Ag2PdSe2 (Cmc21)

Ag2PdSe2 was modelled from Na2PdSe2 (Cmc21) by replacing Na by Ag.

Method
We optimised the atoms and lattice with plane-wave PBEsol in our DFT code, keeping the symmetry. For comparison we relaxed it with the machine-learned potential PET-OMat-S, r2SCAN (VASP) and OFR2 (VASP).

Computing times, on virtual CPUs of a shared AMD EPYC server
Method | k-points | One run
PBEsol (our DFT code) | 8×8×3 | 97 s on 1 CPU
r2SCAN (VASP) | 8×8×3 | not given
OFR2 (VASP) | 8×8×3 | not given
PET-OMat-S | n/a | under 1 s on 1 CPU
One run is the wall time to compute the 10-atom cell from scratch, at fixed geometry with those k-points, plus any analysis of its bands, orbitals and charges, which differs between methods.

A machine-learned potential finds that this structure, once disturbed, distorts and gains at least 24 meV per atom. OFR2 is an orbital-free form of r2SCAN, made for metals, which takes the density's Laplacian in place of the kinetic energy density. OFR2 typically makes a semiconductor's gap 1.0 eV too narrow.

Structure
The crystal is orthorhombic (Cmc21). Its primitive cell in fractional coordinates:
a, b, c = 5.029, 5.029, 11.394 Å; α, β, γ = 90°, 90°, 138.09°
Ag 0.9142 0.0858 0.9773
Ag 0.0858 0.9142 0.4773
Ag 0.6403 0.3597 0.2708
Ag 0.3597 0.6403 0.7708
Se 0.9179 0.0821 0.225
Se 0.0821 0.9179 0.725
Se 0.8083 0.1917 0.516
Se 0.1917 0.8083 0.016
Pd 0.6372 0.3628 0.8708
Pd 0.3628 0.6372 0.3708

Properties
Property | PBEsol | PET-OMat-S | r2SCAN | OFR2
Band gap (eV) | 0.00 | n/a | 0.13 | 0.00
Formation energy (eV/atom) | −0.147 | −0.155 | −0.215 | −0.182
Volume per atom (Å³) | 19.25 | 21.44 | 20.62 | 19.77
Highest TO phonon at Γ (cm⁻¹) | 217 | 208 | n/a | n/a

It has no band gap in PBEsol. Local-orbital PBEsol in the program CP2K has no result, as it failed a test of convergence.

Stability
At 0 K, PBEsol finds a vibration that is very soft or unstable.